Relaxed structures: Hf3TiW8

A uniaxial stress strained Hf3TiW8 along [0001]. Positive strain is tensile. Indices refer to the conventional cell of the ordered crystal (R3m). On the cubic axes of the simpler crystal in which Ti and Hf aren't told apart, [0001] is of the type <111>. The atoms and the rest of the lattice relaxed, so that the only stress is the imposed one.

Hf3TiW8 (R3m), relaxed in PBE (VASP):
{"group": "R3m", "cell": {"a": 5.362, "c": 26.277}, "sites": [["Hf", "3a", 0, 0, 0.3749], ["Hf", "3a", 0, 0, 0.5006], ["Hf", "3a", 0, 0, 0.9993], ["Ti", "3a", 0, 0, 0.8751], ["W", "3a", 0, 0, 0.1876], ["W", "3a", 0, 0, 0.6875], ["W", "9b", 0.0004, 0.5002, 0.438], ["W", "9b", 0.1668, 0.3335, 0.2703]]}

Hf3TiW8 (R3m), -1.6% uniaxial strain along [0001], relaxed in PBE (VASP):
{"group": "R3m", "cell": {"a": 5.388, "c": 25.857}, "sites": [["Hf", "3a", 0, 0, 0.0007], ["Hf", "3a", 0, 0, 0.4994], ["Hf", "3a", 0, 0, 0.6251], ["Ti", "3a", 0, 0, 0.125], ["W", "3a", 0, 0, 0.3125], ["W", "3a", 0, 0, 0.8124], ["W", "9b", 0.0002, 0.5001, 0.063], ["W", "9b", 0.1669, 0.3338, 0.8953]]}

Hf3TiW8 (R3m), -0.8% uniaxial strain along [0001], relaxed in PBE (VASP):
{"group": "R3m", "cell": {"a": 5.375, "c": 26.067}, "sites": [["Hf", "3a", 0, 0, 0.3749], ["Hf", "3a", 0, 0, 0.5006], ["Hf", "3a", 0, 0, 0.9993], ["Ti", "3a", 0, 0, 0.875], ["W", "3a", 0, 0, 0.1876], ["W", "3a", 0, 0, 0.6875], ["W", "9b", 0.0004, 0.5002, 0.438], ["W", "9b", 0.1668, 0.3336, 0.2703]]}

Hf3TiW8 (R3m), +0.8% uniaxial strain along [0001], relaxed in PBE (VASP):
{"group": "R3m", "cell": {"a": 5.35, "c": 26.488}, "sites": [["Hf", "3a", 0, 0, 0.3749], ["Hf", "3a", 0, 0, 0.5007], ["Hf", "3a", 0, 0, 0.9994], ["Ti", "3a", 0, 0, 0.8751], ["W", "3a", 0, 0, 0.1876], ["W", "3a", 0, 0, 0.6875], ["W", "9b", 0.0003, 0.5002, 0.438], ["W", "9b", 0.1668, 0.3335, 0.2703]]}

Hf3TiW8 (R3m), +1.6% uniaxial strain along [0001], relaxed in PBE (VASP):
{"group": "R3m", "cell": {"a": 5.338, "c": 26.698}, "sites": [["Hf", "3a", 0, 0, 0.0006], ["Hf", "3a", 0, 0, 0.4993], ["Hf", "3a", 0, 0, 0.6251], ["Ti", "3a", 0, 0, 0.1249], ["W", "3a", 0, 0, 0.3126], ["W", "3a", 0, 0, 0.8124], ["W", "9b", 0.0002, 0.5001, 0.063], ["W", "9b", 0.1668, 0.3336, 0.8954]]}

Hf3TiW8 (R3m), +1.6% uniaxial strain along [0001], other dimensions held, relaxed in PBE (VASP):
{"group": "R3m", "cell": {"a": 5.362, "c": 26.698}, "sites": [["Hf", "3a", 0, 0, 0.0006], ["Hf", "3a", 0, 0, 0.4993], ["Hf", "3a", 0, 0, 0.6251], ["Ti", "3a", 0, 0, 0.1249], ["W", "3a", 0, 0, 0.3126], ["W", "3a", 0, 0, 0.8124], ["W", "9b", 0.0002, 0.5001, 0.063], ["W", "9b", 0.1668, 0.3336, 0.8954]]}
